Relaxed structures: GaSb

Biaxial strain was applied to GaSb in the (110) plane. Positive strain is tensile. The atoms and the rest of the lattice relaxed, so that the only stress is the imposed one.

GaSb (F-43m), -0.75% biaxial strain in the (110) plane, relaxed in PBE (VASP):
{"group": "Imm2", "cell": {"a": 4.361, "b": 4.413, "c": 6.168}, "sites": [["Ga", "2a", 0, 0, 0.0009], ["Sb", "2b", 0, 0.5, 0.2491]]}

GaSb (F-43m), +0.75% biaxial strain in the (110) plane, relaxed in PBE (VASP):
{"group": "Imm2", "cell": {"a": 4.376, "b": 4.427, "c": 6.261}, "sites": [["Ga", "2a", 0, 0, 0.0008], ["Sb", "2b", 0, 0.5, 0.2492]]}

GaSb (F-43m), +1.5% biaxial strain in the (110) plane, relaxed in PBE (VASP):
{"group": "Imm2", "cell": {"a": 4.361, "b": 4.46, "c": 6.308}, "sites": [["Ga", "2a", 0, 0, 0.0015], ["Sb", "2b", 0, 0.5, 0.2485]]}

GaSb (F-43m), +1.5% biaxial strain in the (110) plane, other dimensions held, relaxed in PBE (VASP):
{"group": "Imm2", "cell": {"a": 4.394, "b": 4.46, "c": 6.308}, "sites": [["Ga", "2a", 0, 0, 0.001], ["Sb", "2b", 0, 0.5, 0.249]]}
